Relaxed structures: LaIBr2

A uniaxial stress strained LaIBr2 along [100]. Positive strain is tensile. Indices refer to the conventional cell of the ordered crystal (Cmc21). The atoms and the rest of the lattice relaxed, so that the only stress is the imposed one.

LaIBr2 (Cmc21), relaxed in optB88-vdW (SIESTA):
{"group": "Cmc2_1", "cell": {"a": 4.313, "b": 13.305, "c": 9.639}, "sites": [["Br", "4a", 0, 0.1529, 0.4397], ["Br", "4a", 0, 0.4113, 0.2406], ["I", "4a", 0, 0.1252, 0.0657], ["La", "4a", 0, 0.244, 0.754]]}

LaIBr2 (Cmc21), -1% uniaxial strain along [100], relaxed in r2SCAN+D3(BJ) (our DFT code):
{"group": "Cmc2_1", "cell": {"a": 4.251, "b": 13.506, "c": 9.628}, "sites": [["Br", "4a", 0, 0.1565, 0.4392], ["Br", "4a", 0, 0.4082, 0.2396], ["I", "4a", 0, 0.1278, 0.0669], ["La", "4a", 0, 0.2434, 0.7543]]}

LaIBr2 (Cmc21), -1% uniaxial strain along [100], relaxed in rVV10 (our DFT code):
{"group": "Cmc2_1", "cell": {"a": 4.279, "b": 13.357, "c": 9.684}, "sites": [["Br", "4a", 0, 0.1534, 0.4394], ["Br", "4a", 0, 0.4124, 0.2404], ["I", "4a", 0, 0.1254, 0.066], ["La", "4a", 0, 0.2433, 0.7542]]}

LaIBr2 (Cmc21), -1% uniaxial strain along [100], relaxed in HSE06+D3(BJ) (our DFT code):
{"group": "Cmc2_1", "cell": {"a": 4.205, "b": 13.022, "c": 9.485}, "sites": [["Br", "4a", 0, 0.1527, 0.4393], ["Br", "4a", 0, 0.4136, 0.2414], ["I", "4a", 0, 0.1259, 0.0652], ["La", "4a", 0, 0.2436, 0.7541]]}

LaIBr2 (Cmc21), +1% uniaxial strain along [100], relaxed in r2SCAN+D3(BJ) (our DFT code):
{"group": "Cmc2_1", "cell": {"a": 4.337, "b": 13.42, "c": 9.564}, "sites": [["Br", "4a", 0, 0.1572, 0.4396], ["Br", "4a", 0, 0.4074, 0.2394], ["I", "4a", 0, 0.1277, 0.067], ["La", "4a", 0, 0.2429, 0.754]]}

LaIBr2 (Cmc21), +1% uniaxial strain along [100], relaxed in rVV10 (our DFT code):
{"group": "Cmc2_1", "cell": {"a": 4.366, "b": 13.266, "c": 9.623}, "sites": [["Br", "4a", 0, 0.1541, 0.4397], ["Br", "4a", 0, 0.4117, 0.2402], ["I", "4a", 0, 0.1252, 0.0662], ["La", "4a", 0, 0.2429, 0.7539]]}

LaIBr2 (Cmc21), +1% uniaxial strain along [100], relaxed in HSE06+D3(BJ) (our DFT code):
{"group": "Cmc2_1", "cell": {"a": 4.29, "b": 12.931, "c": 9.43}, "sites": [["Br", "4a", 0, 0.1535, 0.4395], ["Br", "4a", 0, 0.4128, 0.2412], ["I", "4a", 0, 0.1258, 0.0654], ["La", "4a", 0, 0.2433, 0.7538]]}

LaIBr2 (Cmc21), +2% uniaxial strain along [100], relaxed in r2SCAN+D3(BJ) (our DFT code):
{"group": "Cmc2_1", "cell": {"a": 4.38, "b": 13.376, "c": 9.534}, "sites": [["Br", "4a", 0, 0.1575, 0.4398], ["Br", "4a", 0, 0.407, 0.2393], ["I", "4a", 0, 0.1276, 0.0671], ["La", "4a", 0, 0.2427, 0.7538]]}

LaIBr2 (Cmc21), +2% uniaxial strain along [100], relaxed in rVV10 (our DFT code):
{"group": "Cmc2_1", "cell": {"a": 4.409, "b": 13.218, "c": 9.594}, "sites": [["Br", "4a", 0, 0.1545, 0.4398], ["Br", "4a", 0, 0.4114, 0.2401], ["I", "4a", 0, 0.1252, 0.0663], ["La", "4a", 0, 0.2428, 0.7537]]}

LaIBr2 (Cmc21), +2% uniaxial strain along [100], relaxed in HSE06+D3(BJ) (our DFT code):
{"group": "Cmc2_1", "cell": {"a": 4.332, "b": 12.885, "c": 9.403}, "sites": [["Br", "4a", 0, 0.1539, 0.4396], ["Br", "4a", 0, 0.4124, 0.2411], ["I", "4a", 0, 0.1257, 0.0655], ["La", "4a", 0, 0.2432, 0.7537]]}

LaIBr2 (Cmc21), +2% uniaxial strain along [100], relaxed in optB88-vdW (SIESTA):
{"group": "Cmc2_1", "cell": {"a": 4.4, "b": 13.21, "c": 9.58}, "sites": [["Br", "4a", 0, 0.1535, 0.44], ["Br", "4a", 0, 0.4106, 0.2405], ["I", "4a", 0, 0.125, 0.0658], ["La", "4a", 0, 0.2438, 0.7537]]}

LaIBr2 (Cmc21), +2% uniaxial strain along [100], other dimensions held, relaxed in r2SCAN+D3(BJ) (our DFT code):
{"group": "Cmc2_1", "cell": {"a": 4.38, "b": 13.46, "c": 9.596}, "sites": [["Br", "4a", 0, 0.1583, 0.4394], ["Br", "4a", 0, 0.4058, 0.2391], ["I", "4a", 0, 0.1284, 0.0674], ["La", "4a", 0, 0.2429, 0.754]]}

LaIBr2 (Cmc21), +2% uniaxial strain along [100], other dimensions held, relaxed in rVV10 (our DFT code):
{"group": "Cmc2_1", "cell": {"a": 4.409, "b": 13.312, "c": 9.654}, "sites": [["Br", "4a", 0, 0.1553, 0.4395], ["Br", "4a", 0, 0.4102, 0.2398], ["I", "4a", 0, 0.1259, 0.0667], ["La", "4a", 0, 0.2428, 0.7539]]}

LaIBr2 (Cmc21), +2% uniaxial strain along [100], other dimensions held, relaxed in HSE06+D3(BJ) (our DFT code):
{"group": "Cmc2_1", "cell": {"a": 4.332, "b": 12.978, "c": 9.457}, "sites": [["Br", "4a", 0, 0.1546, 0.4394], ["Br", "4a", 0, 0.4113, 0.2409], ["I", "4a", 0, 0.1264, 0.0659], ["La", "4a", 0, 0.2432, 0.7539]]}
